Relaxed structures: Zn4SSe3

One point defect at a time was put into Zn4SSe3: Zn vacancy; Zn interstitial. The perfect cell has 32 atoms. Its lattice was held, and the atoms relaxed.

Zn4SSe3 (P-43m), relaxed in PBEsol:
{"group": "P-43m", "cell": {"a": 5.564}, "sites": [["S", "1a", 0, 0, 0], ["Se", "3c", 0, 0.5, 0.5], ["Zn", "4e", 0.2432, 0.2432, 0.2432]]}

Zn4SSe3 (P-43m), relaxed in r2SCAN+D4:
{"group": "P-43m", "cell": {"a": 5.575}, "sites": [["S", "1a", 0, 0, 0], ["Se", "3c", 0, 0.5, 0.5], ["Zn", "4e", 0.2434, 0.2434, 0.2434]]}

A neutral Zn vacancy in Zn4SSe3 (P-43m), 32-atom cell, spin-polarized, relaxed in r2SCAN:
{"group": "R3m", "cell": {"a": 15.828, "c": 9.693}, "sites": [["S", "3a", 0, 0, 0.5007], ["S", "9b", 0.1668, 0.3335, 0.8332], ["Se", "9b", 0.0794, 0.1588, 0.1679], ["Se", "9b", 0.1668, 0.0834, 0.8342], ["Se", "18c", 0.0841, 0.4162, 0.1661], ["Zn", "9b", 0.0004, 0.5002, 0.2561], ["Zn", "9b", 0.0858, 0.1717, 0.9193], ["Zn", "9b", 0.1576, 0.0788, 0.5805], ["Zn", "18c", 0.0886, 0.4189, 0.9121]]}

A neutral Zn vacancy in Zn4SSe3 (P-43m), 32-atom cell, spin-polarized, relaxed in PBEsol:
{"group": "R3m", "cell": {"a": 15.737, "c": 9.637}, "sites": [["S", "3a", 0, 0, 0.4974], ["S", "9b", 0.1669, 0.3337, 0.8335], ["Se", "9b", 0.0773, 0.1546, 0.1696], ["Se", "9b", 0.1665, 0.0833, 0.8343], ["Se", "18c", 0.0841, 0.416, 0.1657], ["Zn", "9b", 0.0006, 0.5003, 0.2563], ["Zn", "9b", 0.0861, 0.1722, 0.9209], ["Zn", "9b", 0.1573, 0.0787, 0.5804], ["Zn", "18c", 0.0891, 0.42, 0.9111]]}

A neutral Zn vacancy in Zn4SSe3 (P-43m), 32-atom cell, spin-polarized, relaxed in r2SCAN+D4:
{"group": "R3m", "cell": {"a": 15.768, "c": 9.656}, "sites": [["S", "3a", 0, 0, 0.4985], ["S", "9b", 0.1667, 0.3334, 0.8334], ["Se", "9b", 0.0786, 0.1572, 0.1687], ["Se", "9b", 0.1667, 0.0834, 0.834], ["Se", "18c", 0.084, 0.416, 0.1661], ["Zn", "9b", 0.0004, 0.5002, 0.2562], ["Zn", "9b", 0.0858, 0.1716, 0.9198], ["Zn", "9b", 0.1574, 0.0787, 0.5801], ["Zn", "18c", 0.0889, 0.4193, 0.912]]}

A neutral Zn interstitial in Zn4SSe3 (P-43m), 32-atom cell, relaxed in r2SCAN:
{"group": "I-43m", "cell": {"a": 11.192}, "sites": [["S", "8c", 0.2492, 0.2492, 0.2492], ["Se", "12d", 0, 0.25, 0.5], ["Se", "12e", 0, 0, 0.2607], ["Zn", "2a", 0, 0, 0], ["Zn", "8c", 0.1304, 0.1304, 0.8696], ["Zn", "24g", 0.1245, 0.3704, 0.6296]]}

A neutral Zn interstitial in Zn4SSe3 (P-43m), 32-atom cell, relaxed in PBEsol:
{"group": "I-43m", "cell": {"a": 11.127}, "sites": [["S", "8c", 0.2489, 0.2489, 0.2489], ["Se", "12d", 0, 0.25, 0.5], ["Se", "12e", 0, 0, 0.2595], ["Zn", "2a", 0, 0, 0], ["Zn", "8c", 0.131, 0.131, 0.869], ["Zn", "24g", 0.1248, 0.3704, 0.6296]]}

A neutral Zn interstitial in Zn4SSe3 (P-43m), 32-atom cell, relaxed in r2SCAN+D4:
{"group": "I-43m", "cell": {"a": 11.15}, "sites": [["S", "8c", 0.2492, 0.2492, 0.2492], ["Se", "12d", 0, 0.25, 0.5], ["Se", "12e", 0, 0, 0.2607], ["Zn", "2a", 0, 0, 0], ["Zn", "8c", 0.1304, 0.1304, 0.8696], ["Zn", "24g", 0.1245, 0.3703, 0.6297]]}
